Relaxed structures: Co4FePt3

Biaxial strain was applied to Co4FePt3 in the (001) plane. Positive strain is tensile. The atoms and the rest of the lattice relaxed, so that the only stress is the imposed one.

Co4FePt3 (I4/mmm), +1% biaxial strain in the (001) plane, spin-polarized, relaxed in PBEsol (VASP):
{"group": "I4/mmm", "cell": {"a": 5.302, "c": 7.151}, "sites": [["Co", "8f", 0.25, 0.25, 0.25], ["Fe", "2b", 0, 0, 0.5], ["Pt", "2a", 0, 0, 0], ["Pt", "4c", 0, 0.5, 0]]}

Co4FePt3 (I4/mmm), +2% biaxial strain in the (001) plane, spin-polarized, relaxed in PBEsol (VASP):
{"group": "I4/mmm", "cell": {"a": 5.354, "c": 7.064}, "sites": [["Co", "8f", 0.25, 0.25, 0.25], ["Fe", "2b", 0, 0, 0.5], ["Pt", "2a", 0, 0, 0], ["Pt", "4c", 0, 0.5, 0]]}

Co4FePt3 (I4/mmm), +3% biaxial strain in the (001) plane, spin-polarized, relaxed in PBEsol (VASP):
{"group": "I4/mmm", "cell": {"a": 5.407, "c": 6.975}, "sites": [["Co", "8f", 0.25, 0.25, 0.25], ["Fe", "2b", 0, 0, 0.5], ["Pt", "2a", 0, 0, 0], ["Pt", "4c", 0, 0.5, 0]]}

Co4FePt3 (I4/mmm), +3% biaxial strain in the (001) plane, other dimensions held, spin-polarized, relaxed in PBEsol (VASP):
{"group": "I4/mmm", "cell": {"a": 5.407, "c": 7.239}, "sites": [["Co", "8f", 0.25, 0.25, 0.25], ["Fe", "2b", 0, 0, 0.5], ["Pt", "2a", 0, 0, 0], ["Pt", "4c", 0, 0.5, 0]]}
